Relaxed structures: ZrNi4Ga

One point defect at a time was put into ZrNi4Ga: Zr vacancy; Ga-on-Zr antisite. The perfect cell has 24 atoms. Its lattice was held, and the atoms relaxed.

A neutral Zr vacancy in ZrNi4Ga (F-43m), 24-atom cell, relaxed in r2SCAN:
{"group": "P-43m", "cell": {"a": 6.731}, "sites": [["Ga", "4e", 0.2041, 0.2041, 0.7959], ["Ni", "4e", 0.377, 0.377, 0.377], ["Ni", "12i", 0.1266, 0.1266, 0.3787], ["Zr", "3c", 0, 0.5, 0.5]]}

A neutral Zr vacancy in ZrNi4Ga (F-43m), 24-atom cell, relaxed in PBEsol:
{"group": "P-43m", "cell": {"a": 6.705}, "sites": [["Ga", "4e", 0.2048, 0.2048, 0.7952], ["Ni", "4e", 0.3769, 0.3769, 0.3769], ["Ni", "12i", 0.1268, 0.1268, 0.3789], ["Zr", "3c", 0, 0.5, 0.5]]}

A neutral Zr vacancy in ZrNi4Ga (F-43m), 24-atom cell, relaxed in r2SCAN+SOC:
{"group": "P-43m", "cell": {"a": 6.731}, "sites": [["Ga", "4e", 0.2041, 0.2041, 0.7959], ["Ni", "4e", 0.377, 0.377, 0.377], ["Ni", "12i", 0.1266, 0.1266, 0.3787], ["Zr", "3c", 0, 0.5, 0.5]]}

A neutral Ga-on-Zr antisite in ZrNi4Ga (F-43m), 24-atom cell, relaxed in r2SCAN:
24
Lattice="0 0 6.7307 6.7307 0 0 0 6.7307 0" pbc="T T T"
Ga 0.021 6.728 0.026
Ni 0.721 2.382 0.706
Ni 2.489 0.758 0.761
Ni 5.954 4.259 0.948
Ni 4.344 5.971 0.922
Ga 5.095 1.633 1.654
Ga 1.642 5.092 1.655
Ni 0.74 0.684 2.405
Ni 2.378 2.459 2.464
Ni 4.07 4.126 2.469
Ni 5.807 5.794 2.8
Zr 6.678 3.364 3.363
Zr 3.326 6.716 3.37
Ni 2.387 4.159 4.136
Ni 5.932 0.957 4.242
Ni 4.042 2.463 4.159
Ni 0.869 6.041 4.389
Ga 1.62 1.656 5.108
Ga 5.125 5.15 5.158
Ni 5.81 2.792 5.796
Ni 2.776 5.834 5.846
Ni 4.365 0.9 5.993
Ni 0.895 4.346 6.035
Zr 3.336 3.351 6.721

A neutral Ga-on-Zr antisite in ZrNi4Ga (F-43m), 24-atom cell, relaxed in PBEsol:
24
Lattice="0 0 6.705 6.705 0 0 0 6.705 0" pbc="T T T"
Ga 0.022 6.681 0.048
Ni 2.485 0.79 0.736
Ni 0.686 2.368 0.731
Ni 5.961 4.293 0.907
Ni 4.255 5.909 0.957
Ga 1.679 5.066 1.634
Ga 5.068 1.617 1.672
Ni 0.771 0.659 2.403
Ni 2.368 2.458 2.455
Ni 4.119 4.052 2.468
Ni 5.774 5.785 2.779
Zr 6.664 3.373 3.33
Zr 3.297 6.703 3.374
Ni 2.387 4.199 4.073
Ni 5.882 0.995 4.169
Ni 3.974 2.447 4.203
Ni 0.823 6.035 4.409
Ga 1.584 1.674 5.092
Ga 5.086 5.118 5.117
Ni 5.79 2.787 5.758
Ni 2.757 5.818 5.82
Ni 4.408 0.856 6
Ni 0.936 4.274 5.982
Zr 3.342 3.323 6.7

A neutral Ga-on-Zr antisite in ZrNi4Ga (F-43m), 24-atom cell, relaxed in r2SCAN+SOC:
24
Lattice="0 0 6.7311 6.7311 0 0 0 6.7311 0" pbc="T T T"
Ga 0.023 6.73 0.024
Ni 0.725 2.382 0.703
Ni 2.494 0.759 0.764
Ni 4.348 5.971 0.92
Ni 5.951 4.253 0.951
Ga 5.095 1.635 1.652
Ga 1.64 5.093 1.658
Ni 0.739 0.685 2.402
Ni 2.377 2.46 2.466
Ni 4.066 4.13 2.471
Ni 5.808 5.793 2.799
Zr 6.678 3.363 3.365
Zr 3.328 6.717 3.37
Ni 2.387 4.157 4.142
Ni 5.934 0.956 4.242
Ni 4.044 2.463 4.158
Ni 0.871 6.041 4.386
Ga 1.622 1.655 5.107
Ga 5.124 5.15 5.158
Ni 5.81 2.791 5.796
Ni 2.775 5.836 5.847
Ni 4.365 0.9 5.991
Ni 0.891 4.35 6.039
Zr 3.335 3.353 6.723
